Crystal record: SrLu2HfO6 (R-3)

This crystal was derived from SrLa2SnO6 (R-3) by replacing Sn by Hf, then replacing La by Lu.

VASP relaxed the cell in HSE06, with PBE PAW potentials (O, Sr_sv, Lu, Hf_pv), a 520 eV cutoff, Gaussian smearing of 0.02 eV, 25% exact exchange screened at 0.2 1/Å, and energies, forces and stresses corrected to twice the k-points along each axis by r2SCAN's change. A copy was also relaxed with r2SCAN (VASP) and the machine-learned potential MACE-MPA-0+D3(BJ).

Computing times, on virtual CPUs of a shared Intel Xeon server
Method | k-points | One run
HSE06 (VASP) | 2×2×2 | not given
r2SCAN (VASP) | 5×5×5 | not given
LAK (VASP) | 5×5×5 | not given
TASK (GPAW) | 5×5×5 | 6.5 min on 4 CPUs
DD-RSH-CAM (VASP) | 3×3×3 | not given
HSE06+BSE (VASP) | 4×4×4 | not given
MACE-MPA-0+D3(BJ) | n/a | under 1 s on 1 CPU
One run is the wall time to compute the 10-atom cell from scratch, at fixed geometry with those k-points, plus any analysis of its bands, orbitals and charges, which differs between methods. One run of DD-RSH-CAM (VASP) leaves out the run for its permittivity. Semilocal runs correct the energies, forces and stresses of HSE06 (VASP) for a coarse k-mesh, and a single run's time leaves them out. The time of a method with +BSE in its name includes its semilocal bands and screening, but not the run whose gap it borrows.

The HSE06 k-mesh is coarse, which can put its gap about 0.1 eV off.

data_SrLu2HfO6
_symmetry_space_group_name_H-M 'R-3'
_symmetry_Int_Tables_number 148
_cell_length_a 5.869
_cell_length_b 5.869
_cell_length_c 15.038
_cell_angle_alpha 90
_cell_angle_beta 90
_cell_angle_gamma 120
loop_
_atom_site_label
_atom_site_fract_x
_atom_site_fract_y
_atom_site_fract_z
O1 0.0507 0.4011 0.078
Sr1 0 0 0
Hf1 0 0 0.5
Lu1 0 0 0.2963

Sr has 6 O at 2.51 Å; Lu has 6 O at 2.17 to 2.36 Å; Hf has 6 O at 2.09 Å.

Property | HSE06 | r2SCAN | MACE-MPA-0+D3(BJ)
Band gap (eV) | 5.64 | 4.52 | n/a
Formation energy (eV/atom) | −3.488 | −3.651 | −3.618
Volume per atom (Å³) | 14.95 | 14.92 | 14.84
Bulk modulus (GPa) | 122 | 126 | 126
Harmonic-mean electron mass (m_e) | n/a | 0.456 | n/a
Harmonic-mean hole mass (m_e) | n/a | 3.26 | n/a

In HSE06 the gap is indirect; the valence edge is mainly O p. TASK in the program GPAW disagrees on the harmonic-mean electron mass, giving 1.216 m_e. Excitons were added by the Bethe-Salpeter equation (HSE06+BSE, in VASP), on PBEsol bands moved rigidly to the gap of HSE06. The equation's k-mesh and limited bands can put its refractive index 5% off, or 10% near the absorption edge. HSE06's gap is often 1 to 3 eV too narrow in a wide-gap crystal, and about 1 eV in a thin film, which puts the excitons too low by as much, and an index up to 15% too high. In HSE06+BSE, the mean refractive index at 589 nm is 2.05.

At 0 K, PBEsol in the program VASP finds no imaginary vibration at the zone centre.